In2Ga2AlN5 (Cm)

The starting structure is that of InN (F-43m), with 2/5 of the In replaced by Ga and 1/5 of the In replaced by Al in one ordered arrangement.

The geometry is from r2SCAN (our DFT code, 500 eV cutoff) under symmetry constraints. Values from PBEsol (our DFT code) and the machine-learned potential PET-OMat-S+D3(BJ) follow a separate relaxation.

Computing times, on virtual CPUs of a shared AMD EPYC server
Method | k-points | One run
r2SCAN (our DFT code) | 8×8×8 | 2.4 min on 1 CPU
r2SCAN (VASP) | 8×8×8 | not given
PBEsol (our DFT code) | 8×8×8 | 1.7 min on 1 CPU
mBEEF (VASP) | 8×8×8 | not given
r2SCAN+SOC (our DFT code) | 8×8×8 | 2.4 min on 2 CPUs
HSE06 (our DFT code) | 4×4×4 | 88 s on 1 CPU
PET-OMat-S+D3(BJ) | n/a | under 1 s on 1 CPU
One run is the wall time to compute the 10-atom cell from scratch, at fixed geometry with those k-points, plus any analysis of its bands, orbitals and charges, which differs between methods. Semilocal runs correct the energies, forces and stresses of HSE06 (our DFT code) for a coarse k-mesh, and a single run's time leaves them out.

The hardness isn't simulated, but is estimated as 0.151 times the shear modulus, by Teter's empirical rule. In tests on known covalent crystals, that was typically within 20% of the measured hardness, and at times 50% off. It leaves out the hardening of real samples by alloying, dopants and other defects.

Property | Method and value
Formation energy (eV/atom) | r2SCAN gives −0.567, PBEsol gives −0.476, PET-OMat-S+D3(BJ) gives −0.528
Bulk modulus (GPa) | PBEsol gives 166, PET-OMat-S+D3(BJ) gives 156
Vickers hardness estimate (GPa) | PBEsol gives 12.2, PET-OMat-S+D3(BJ) gives 12.6
Shear modulus (GPa) | PBEsol gives 81, PET-OMat-S+D3(BJ) gives 83

The tight-binding model GFN1-xTB disagrees on the shear modulus, giving 42 GPa.

At 0 K, PBEsol finds no imaginary vibration at the zone centre.

The crystal is monoclinic (Cm). Its primitive cell in extended XYZ format, in Å:
10
Lattice="0 -3.2878 0 -5.4575 1.6439 -0.0026 -1.4917 -1.6439 -7.0826" pbc="T T T"
N -2.568 -1.644 -5.197
N -0.391 -1.644 -1.221
N -5.509 -1.644 -3.971
N -4.805 -3.288 -6.483
N -3.091 0 -2.639
Al -4.432 -1.644 -5.558
Ga -5.008 0 -2.963
Ga -2.015 -3.288 -4.253
In -6.895 0 -7.03
In -2.516 -1.644 -1.423